Crystal record: Zn4Se3Te (Cm)

The starting structure is that of ZnSe (P6_3mc), with 1/4 of the Se replaced by Te in one ordered arrangement.

How was it computed?
PBEsol: plane-wave DFT (VASP), gave the structure
SevenNet-0: machine-learned potential, relaxed for itself
SCAN: meta-GGA DFT (VASP), at the PBEsol geometry
PBE: plane-wave DFT (GPAW), at the PBEsol geometry

Computing times, on virtual CPUs of a shared server
Method | k-points | One run
PBEsol (VASP) | 10×10×10 | not given
PBE (GPAW) | 10×10×10 | 14 min on 8 CPUs
SCAN (VASP) | 10×10×10 | not given
SevenNet-0 | n/a | under 1 s on 1 CPU
One run is the wall time to compute the 8-atom cell from scratch, at fixed geometry with those k-points, plus any analysis of its bands, orbitals and charges, which differs between methods.

Spin-orbit coupling is left out of the properties listed below, though the crystal holds Te.

Where are the atoms?
The crystal is monoclinic (Cm). Its primitive cell in POSCAR format:
Zn4Se3Te
1.0
0 4.0628 0
-3.2735 0 6.2139
4.266 -2.0314 6.2174
Zn Se Te
4 3 1
Direct
0.008 0.3235 0.016
0.2415 0.412 0.483
0.4994 0.8373 0.9988
0.7499 0.9281 0.4997
0.0585 0.61 0.1169
0.3131 0.0211 0.6262
0.5661 0.1008 0.1323
0.8135 0.5171 0.6271

What is known of its stability?
At 0 K, SevenNet-0 finds no imaginary vibration in a supercell of 16 atoms.

What does the calculation predict?
Property | Method and value
Band gap (eV) | PBEsol gives 0.81, SCAN gives 1.32, PBE gives 0.93
Formation energy (eV/atom) | PBEsol gives −0.576, SevenNet-0 gives −0.646
Volume per atom (Å³) | PBEsol gives 23.80, SevenNet-0 gives 25.11
Bulk modulus (GPa) | SevenNet-0 gives 53
Harmonic-mean electron mass (m_e) | PBEsol gives 0.091
Harmonic-mean hole mass (m_e) | PBEsol gives 0.23

In PBEsol the gap is direct; the valence edge is mainly Te p and Se p; the conduction edge is mainly Zn s and Se s.